Relaxed structures: CsRhSe2

Films of CsRhSe2 with (11-20) faces were cut to different thicknesses. Each has the bulk's composition, and bare surfaces. Indices refer to the conventional cell of the ordered crystal (R3m). The in-plane lattice was held at the bulk's, and all atoms relaxed.

CsRhSe2 (R3m), relaxed in PBEsol (GPAW):
{"group": "R3m", "cell": {"a": 3.895, "c": 22.655}, "sites": [["Cs", "3a", 0, 0, 0.0003], ["Rh", "3a", 0, 0, 0.83], ["Se", "3a", 0, 0, 0.2146], ["Se", "3a", 0, 0, 0.4467]]}

The (11-20) surface of CsRhSe2 (R3m), 3.9 Å film, relaxed in r2SCAN (VASP):
8
Lattice="8.1088 0.0658 0 -1.9286 6.4744 0 0 0 14.9428" pbc="T T F"
Cs 7.337 2.477 5.769
Se 2.35 0.497 6.596
Se 4.218 4.398 6.592
Rh 2.321 5.685 7.328
Rh 3.285 2.448 7.615
Se 1.386 3.734 8.347
Se 5.183 1.161 8.351
Cs 6.373 5.714 9.174

The (11-20) surface of CsRhSe2 (R3m), 3.9 Å film, relaxed in PBEsol (GPAW):
8
Lattice="7.8794 0.0011 0 -1.9257 6.4646 0 0 0 14.9428" pbc="T T F"
Cs 7.112 2.414 5.771
Se 2.24 0.461 6.611
Se 4.104 4.36 6.615
Rh 2.208 5.642 7.328
Rh 3.171 2.41 7.615
Se 5.067 1.128 8.328
Se 1.277 3.693 8.332
Cs 6.15 5.646 9.171

The (11-20) surface of CsRhSe2 (R3m), 5.8 Å film, relaxed in r2SCAN (VASP):
12
Lattice="8.1088 0.0658 0 -1.9286 6.4744 0 0 0 16.8856" pbc="T T F"
Cs 7.151 3.259 5.705
Se 0.986 6.298 6.441
Se 3.882 4.469 6.721
Rh 3.245 2.164 6.998
Se 5.013 1.397 8.443
Se 1.574 3.146 8.443
Rh 2.359 5.493 8.443
Cs -1.796 6.402 8.443
Rh 3.245 2.164 9.888
Se 3.882 4.469 10.164
Se 0.986 6.298 10.445
Cs 7.151 3.259 11.181

The (11-20) surface of CsRhSe2 (R3m), 5.8 Å film, relaxed in PBEsol (GPAW):
12
Lattice="7.8794 0.0011 0 -1.9257 6.4646 0 0 0 16.8856" pbc="T T F"
Cs 6.924 3.201 5.746
Se 0.917 6.245 6.404
Se 3.784 4.396 6.851
Rh 3.096 2.114 6.997
Se 4.862 1.369 8.443
Se 1.446 3.129 8.443
Rh 2.221 5.482 8.443
Cs -1.745 6.437 8.443
Rh 3.096 2.114 9.888
Se 3.784 4.396 10.034
Se 0.917 6.245 10.481
Cs 6.924 3.201 11.14

The (11-20) surface of CsRhSe2 (R3m), 7.8 Å film, relaxed in r2SCAN (VASP):
16
Lattice="8.1088 0.0658 0 -1.9286 6.4744 0 0 0 18.8284" pbc="T T F"
Cs -0.841 3.266 5.701
Se 0.954 6.269 6.47
Se 3.885 4.493 6.617
Rh 3.303 2.146 6.839
Cs 6.14 6.522 8.324
Se 4.819 1.399 8.493
Se 1.805 3.002 8.469
Rh 2.35 5.426 8.454
Se 3.854 4.636 10.336
Rh 3.314 2.189 10.374
Se 0.841 6.239 10.359
Cs 7.104 3.285 10.504
Rh 2.339 5.383 11.989
Se 4.85 1.256 12.211
Se 1.918 3.032 12.359
Cs 0.123 0.029 13.128

The (11-20) surface of CsRhSe2 (R3m), 7.8 Å film, relaxed in PBEsol (GPAW):
16
Lattice="7.8794 0.0011 0 -1.9257 6.4646 0 0 0 18.8284" pbc="T T F"
Cs -0.827 3.274 5.769
Se 0.923 6.242 6.451
Se 3.68 4.462 6.591
Rh 3.2 2.117 6.837
Cs 5.938 6.425 8.298
Se 4.676 1.348 8.509
Se 1.712 2.967 8.472
Rh 2.221 5.383 8.462
Se 3.714 4.581 10.319
Rh 3.184 2.151 10.366
Se 0.749 6.199 10.356
Cs 6.901 3.193 10.53
Rh 2.237 5.349 11.992
Se 4.643 1.23 12.238
Se 1.886 3.01 12.377
Cs 0.136 0.041 13.059
